Trigonal MgLa2VO6 from first principles

The starting structure is Materials Project mp-1411395.

VASP relaxed the atoms and the lattice in PBE+U, with PBE PAW potentials (O, Mg, V_pv, La), a 520 eV cutoff, Gaussian smearing of 0.05 eV, U = 3.25 eV on V d and 5×5×5 k-points along the computed cell's own vectors. r2SCAN was run once at that geometry, with no U, from the same starting spins. The spins are collinear and spin–orbit coupling is left out, so no moment has an orbital part. An atom's moment is the part within a sphere round it, so the atoms' moments needn't add up to the cell's. In a test, such moments on V to Ni lay typically 0.2 to 0.4 μB from measured ordered moments. In a test, a search of spin orders like the one below ended with antiparallel spins for three in four known antiferromagnets, and with parallel ones for seven in eight ferromagnets.

Computing times, on virtual CPUs of a shared Intel Xeon server
Method | k-points | Work | Runs | Total CPU time
PBE+U (VASP) | 5×5×5 | 1 cell of 10 atoms, relaxed | 7 | 5.7 h
r2SCAN (VASP) | 5×5×5 | 1 cell of 10 atoms, fixed geometry | 1 | 10 min
A total includes any relaxation, mostly from another method's geometry, and further runs for band edges, spin states, other properties or references, whose cells and meshes can differ.

The PBE+U formation energy is against the pure elements, each relaxed by the same method but with no U on V. It includes the fitted corrections of Wang et al. (2021) that the Materials Project uses: −0.687 eV for each O and −1.700 eV for each V. In a test on known compounds, such values lay typically 0.05 eV per atom from measured enthalpies, and over 0.18 in one case of ten. It doesn't show whether the crystal is stable against other compounds.

Property | Method and value
Net spin moment of the 10-atom cell | PBE+U gives 1.00 μB, r2SCAN gives 1.00 μB
Formation energy | PBE+U gives −3.379 eV/atom
Volume | PBE+U gives 12.26 Å³ per atom

In PBE+U the state given has parallel spins, and a gap at the computed k-points. Its spins started with sizes of 3 μB on V. The crystal was first relaxed from a start with parallel spins, and two other patterns of signs were then tried at that geometry. The first state is the one given. The nearest other had antiparallel spins that cancel, and lay 1 meV per atom of V above it. So small a difference leaves the true order open. The relaxation kept the symmetry of the atoms and their starting spins. Any distortions of under 0.02 Å were then averaged out.

The crystal is trigonal, R-3 (No. 148, hexagonal axes), with a = 5.630 Å, c = 13.393 Å. These and the sites are of the conventional cell, and the computed one has 10 atoms.

Element | Site | Position | Spin moment in PBE+U (μB) | Spin moment in r2SCAN (μB)
O | 18f | 0.2353, 0.3238, 0.0811 | 0.00 | −0.01
Mg | 3b | 0, 0, 1/2 | 0.00 | 0.00
V | 3a | 0, 0, 0 | 0.98 | 0.95
La | 6c | 0, 0, 0.2496 | 0.00 | 0.01